Crystal record: PbSnSSe (Pmm2)

The starting structure is that of PbS (Pmmn), with 1/2 of the S replaced by Se and 1/2 of the Pb replaced by Sn in one ordered arrangement.

How was it computed?
The geometry is from PBE (VASP, 450 eV cutoff) under symmetry constraints. Values from the machine-learned potential PET-OMat-S follow a separate relaxation.

Computing times, on virtual CPUs of a shared server
Method | k-points | One run
PBE (VASP) | 7×5×7 | not given
SCAN (GPAW) | 7×5×7 | 2.5 min on 2 CPUs
PET-OMat-S | n/a | under 1 s on 1 CPU
One run is the wall time to compute the 4-atom cell from scratch, at fixed geometry with those k-points, plus any analysis of its bands, orbitals and charges, which differs between methods.

The formation energy's elemental references include the S8 molecule.

Where are the atoms?
data_PbSnSSe
_symmetry_space_group_name_H-M 'Pmm2'
_symmetry_Int_Tables_number 25
_cell_length_a 4.249
_cell_length_b 6.035
_cell_length_c 4.408
_cell_angle_alpha 90
_cell_angle_beta 90
_cell_angle_gamma 90
loop_
_atom_site_label
_atom_site_fract_x
_atom_site_fract_y
_atom_site_fract_z
S1 0.5 0 0.8041
Se1 0 0.5 0.2522
Sn1 0 0 0.2032
Pb1 0.5 0.5 0.7406

Sn has 4 S at 2.76 to 3.40 and 2 Se at 3.03 Å; Pb has 2 S at 3.03 and 4 Se at 3.02 to 3.10 Å.

What is known of its stability?
The polar vibrations of monochalcogenides of Ge, Sn or Pb are sensitive to the pseudopotential, the basis and, with a narrow gap or none, the k-mesh. Under one functional, two programs can differ on them by tens of cm⁻¹, and even on whether the cell is stable, so a difference between methods needn't come from the functional. At 0 K, PBE finds no imaginary vibration at the zone centre, though PET-OMat-S finds a vibration that is very soft or unstable.

What does the calculation predict?
Property | Method and value
Formation energy (eV/atom) | PBE gives −0.477, PET-OMat-S gives −0.482
Bulk modulus (GPa) | PBE gives 40
Shear modulus (GPa) | PBE gives 17